Crystal record: In2GaTe2Se (I4mm)

The starting structure is that of InTe (Fm-3m), with 1/3 of the In replaced by Ga and 1/3 of the Te replaced by Se in one ordered arrangement.

How was it computed?
We optimised the atoms and lattice with plane-wave r2SCAN in our DFT code, keeping the symmetry. For comparison we relaxed it with PBEsol (our DFT code) and the machine-learned potential SevenNet-0.

Computing times, on virtual CPUs of a shared AMD EPYC server
Method | k-points | One run
r2SCAN (our DFT code) | 9×9×9 | 88 s on 1 CPU
r2SCAN (VASP) | 9×9×9 | not given
PBEsol (our DFT code) | 9×9×9 | 60 s on 1 CPU
v2-sregTM (VASP) | 9×9×9 | not given
r2SCAN+D4 (our DFT code) | 9×9×9 | 58 s on 1 CPU
HISS (our DFT code) | 9×9×9 | 51 s on 16 CPUs
HSE06 (our DFT code) | 9×9×9 | 52 s on 16 CPUs
SevenNet-0 | n/a | under 1 s on 1 CPU
One run is the wall time to compute the 6-atom cell from scratch, at fixed geometry with those k-points, plus any analysis of its bands, orbitals and charges, which differs between methods.

The density of states is a broadened average over interpolated bands, and can be 20% or more from the value at the Fermi level itself.

Where are the atoms?
The crystal is tetragonal, I4mm (No. 107), with a = 4.277 Å, c = 17.772 Å. Its sites are Ga 2a (0, 0, 0.3252); Se 2a (0, 0, 0.1679); In 2a (0, 0, 0.0073), 2a (0, 0, 0.6680); Te 2a (0, 0, 0.8329), 2a (0, 0, 0.4987).

What is known of its stability?
At 0 K, PBEsol finds no imaginary vibration at the zone centre, though SevenNet-0 finds it unstable, with imaginary vibration in a supercell of 24 atoms (down to 68i cm⁻¹).

What does the calculation predict?
Property | Method and value
Formation energy (eV/atom) | r2SCAN gives −0.365, PBEsol gives −0.295, SevenNet-0 gives −0.314
Volume per atom (Å³) | r2SCAN gives 27.10, PBEsol gives 26.18, SevenNet-0 gives 28.76
Bulk modulus (GPa) | PBEsol gives 53, SevenNet-0 gives 30
Density of states at E_F (states/eV per atom) | r2SCAN gives 0.44, PBEsol gives 0.47
Highest phonon at Γ (cm⁻¹) | PBEsol gives 134, SevenNet-0 gives 127

It has no band gap in r2SCAN. It has none in HISS or HSE06 either.